Trigonal Ti2Pd2AlP from first principles

Ti2Pd2AlP was built from Ti2Pt2AlP (R3m; itself made from TiPtGe by substitution) by replacing Pt by Pd.

Structure relaxed by PBE in the program VASP. Also run on that structure: G0W0@PBE (VASP). Relaxed separately: the machine-learned potential PET-OMat-S and r2SCAN (our DFT code).

Computing times, on virtual CPUs of a shared Intel Xeon (Granite Rapids) server
Method | k-points | One run
PBE (VASP) | 7×7×7 | not given
r2SCAN (our DFT code) | 7×7×7 | 39 s on 1 CPU
r2SCANh (our DFT code) | 4×4×4 | 2.9 min on 1 CPU
G0W0@PBE (VASP) | 3×3×3 | not given
PET-OMat-S | n/a | under 1 s on 1 CPU
One run is the wall time to compute the 6-atom cell from scratch, at fixed geometry with those k-points, plus any analysis of its bands, orbitals and charges, which differs between methods.

The G0W0@PBE k-mesh misses a band edge, which was reached by a step of 0.19 eV along the PBE bands. The formation energy's elemental references include orthorhombic P.

Trigonal, R3m (No. 160, hexagonal axes), with a = 4.170 Å, c = 20.572 Å
Al 3a (0, 0, 0.7499)
P 3a (0, 0, 0.2483)
Ti 3a (0, 0, 0.0009), 3a (0, 0, 0.5008)
Pd 3a (0, 0, 0.1260), 3a (0, 0, 0.6241)

At 0 K, PET-OMat-S finds no imaginary vibration in a supercell of 24 atoms.

Property | Method and value
Band gap (eV) | PBE gives 0.57, G0W0@PBE gives 0.78, r2SCAN gives 0.72
Formation energy (eV/atom) | PBE gives −0.608, PET-OMat-S gives −0.598, r2SCAN gives −0.684
Volume per atom (Å³) | PBE gives 17.21, PET-OMat-S gives 17.21, r2SCAN gives 16.95
Bulk modulus (GPa) | PET-OMat-S gives 136
Harmonic-mean electron mass (m_e) | PBE gives 2.075, r2SCAN gives 1.852
Harmonic-mean hole mass (m_e) | PBE gives 0.78

In PBE the gap is direct; the conduction edge is mainly Ti d and Pd d. LDA in our DFT code disagrees on the harmonic-mean electron mass, giving 0.691 m_e. The hybrid r2SCANh in our DFT code disagrees on the band gap, giving 1.12 eV.